Crystal record: Mg2Cd2AsSe2I (P1)

Mg2Cd2AsSe2I was modelled from Cd4AsSe2I (I-42m) by rearranging the As and Se atoms into a pattern of space group I-4, then replacing 50% of the Cd by Mg in an ordered pattern.

How was it computed?
The geometry is from HSE06 (VASP, 450 eV cutoff). Values from r2SCAN (VASP) follow a separate relaxation.

Computing times, on virtual CPUs of a shared Intel Xeon server
Method | k-points | One run
HSE06 (VASP) | 3×3×3 | 5.8 min on 12 CPUs
r2SCAN (VASP) | 6×6×6 | 4.8 min on 8 CPUs
rSCAN (VASP) | 6×6×6 | 9.1 min on 4 CPUs
HLE17 (VASP) | 6×6×6 | 13 min on 2 CPUs
SCAN0 (VASP) | 3×3×3 | 5.5 min on 12 CPUs
One run is the wall time to compute the 8-atom cell from scratch, at fixed geometry with those k-points, plus any analysis of its bands, orbitals and charges, which differs between methods. Semilocal runs correct the energies, forces and stresses of HSE06 (VASP) for a coarse k-mesh, and a single run's time leaves them out.

Spin-orbit coupling is left out of the properties listed below, though the crystal holds I. The formation energy's elemental references include the I2 molecule. The HSE06 k-mesh is coarse, which can put its gap about 0.05 eV off.

Where are the atoms?
The crystal is triclinic (P1). Its primitive cell in POSCAR format:
Mg2Cd2AsSe2I
1.0
-3.1126 3.1135 -6.2435
3.0752 -3.1077 -6.222
-3.0752 -3.1135 6.2249
Se As Mg Cd I
2 1 2 2 1
Direct
0.9927 0.008 0.0011
0.7348 0.2459 0.4808
0.2736 0.7428 0.5161
0.6318 0.0939 0.9919
0.3568 0.3544 0.4456
0.0727 0.647 0.0171
0.9426 0.9157 0.5611
0.495 0.4922 0.9863

What does the calculation predict?
Property | HSE06 | r2SCAN
Band gap (eV) | 2.07 | 1.74
Formation energy (eV/atom) | −0.848 | −0.883
Volume per atom (Å³) | 29.99 | 29.82

In HSE06 the gap is direct; the valence edge is mainly As p and Se p. SCAN0 typically makes a semiconductor's gap 0.7 eV too wide. The hybrid SCAN0 in the program VASP disagrees on the band gap, giving 2.91 eV. Local-orbital LDA in the program GPAW disagrees on the band gap, giving 1.00 eV.

What is known of its stability?
At 0 K, the machine-learned potential PET-OMat-S finds no imaginary vibration in a supercell of 64 atoms. Its HSE06 energy of mixing from Cd4AsSe2I and Mg4AsSe2I in the I-4 structure is −6 meV/atom.